Trigonal ZnFeC2O6 from first principles

This crystal was built from MnFeC2O6 (R-3; itself made from FeCO3 by substitution) by replacing Mn by Cu, then replacing Cu by Zn.

How was it computed?
PBE: plane-wave DFT, gave the structure
PET-OMat-S: machine-learned potential, relaxed for itself
r2SCAN+rVV10: meta-GGA DFT, relaxed for itself

Computing times, on virtual CPUs of a shared Intel Xeon (Granite Rapids) server
Method | k-points | One run
PBE | 8×8×8 | 2.1 min on 2 CPUs
r2SCAN+rVV10 | 8×8×8 | 94 s on 4 CPUs
PBE0 | 4×4×4 | 7 min on 1 CPU
PET-OMat-S | n/a | under 1 s on 1 CPU
One run is the wall time to compute the 10-atom cell from scratch, at fixed geometry with those k-points, plus any analysis of its bands, orbitals and charges, which differs between methods.

The formation energy's elemental references include diamond-cubic C. The spins were started parallel, and another order may lie lower.

What does the calculation predict?
Formation energy (eV/atom): PBE gives −1.304, r2SCAN+rVV10 gives −1.536
Spin moment per atom (μB): PBE gives 0.40, r2SCAN+rVV10 gives 0.40
Volume per atom (Å³): PBE gives 9.87, PET-OMat-S gives 9.99, r2SCAN+rVV10 gives 9.35
Bulk modulus (GPa): PET-OMat-S gives 108

It has no band gap in PBE.

What is known of its stability?
At 0 K, PET-OMat-S finds no imaginary vibration in a supercell of 80 atoms.

Where are the atoms?
The crystal is trigonal (R-3). Its primitive cell in extended XYZ format, in Å:
10
Lattice="0 2.7251 -5.1147 2.36 -1.3625 -5.1147 -2.36 -1.3625 -5.1147" pbc="T T T"
C 0 0 -11.496
C 0 0 -3.848
O 0.649 -1.604 -6.386
O -1.714 0.24 -6.386
O -1.065 -1.364 -8.958
O 1.065 1.364 -6.386
O -0.649 1.604 -8.958
O 1.714 -0.24 -8.958
Zn 0 0 0
Fe 0 0 -7.672

Zn has 6 O at 2.14 Å; Fe has 6 O at 2.16 Å; C has 3 O at 1.30 Å.